IrPt4Al7 (Pmmm)

IrPt4Al7 was built from IrCu4Al7 (Pmmm; itself made from Al2Cu by substitution) by replacing Cu by Pt.

We optimised the atoms and lattice with plane-wave PBE in VASP, keeping the symmetry. For comparison we relaxed it with the machine-learned potential SevenNet-l3i5.

Computing times, on virtual CPUs of a shared server
Method | k-points | One run
PBE (VASP) | 8×6×4 | 3.2 min on 4 CPUs
r2SCAN+rVV10 (VASP) | 8×6×4 | 9.4 min on 16 CPUs
SevenNet-l3i5 | n/a | 1.1 s on 1 CPU
One run is the wall time to compute the 12-atom cell from scratch, at fixed geometry with those k-points, plus any analysis of its bands, orbitals and charges, which differs between methods.

The cell's proportions changed by 25% as it relaxed. A machine-learned potential finds that this structure, once disturbed, distorts and gains at least 125 meV per atom. The density of states is a broadened average over interpolated bands, and can be 20% or more from the value at the Fermi level itself.

data_IrPt4Al7
_symmetry_space_group_name_H-M 'Pmmm'
_symmetry_Int_Tables_number 47
_cell_length_a 4.096
_cell_length_b 6.782
_cell_length_c 7.631
_cell_angle_alpha 90
_cell_angle_beta 90
_cell_angle_gamma 90
loop_
_atom_site_label
_atom_site_fract_x
_atom_site_fract_y
_atom_site_fract_z
Al1 0 0.5 0.2087
Al2 0.5 0 0
Al3 0 0 0.2753
Al4 0.5 0.5 0.5
Al5 0.5 0 0.5
Pt1 0 0.2091 0
Pt2 0 0.2827 0.5
Ir1 0.5 0.5 0

Property | Method and value
Formation energy (eV/atom) | PBE gives −0.529, SevenNet-l3i5 gives −0.654
Volume per atom (Å³) | PBE gives 17.66, SevenNet-l3i5 gives 17.78
Bulk modulus (GPa) | SevenNet-l3i5 gives 128
Density of states within 0.4 eV of E_F (states/eV per atom) | PBE gives 0.46

It has no band gap in PBE.

At 0 K, SevenNet-l3i5 finds it unstable, with imaginary vibration at the zone centre (down to 44i cm⁻¹).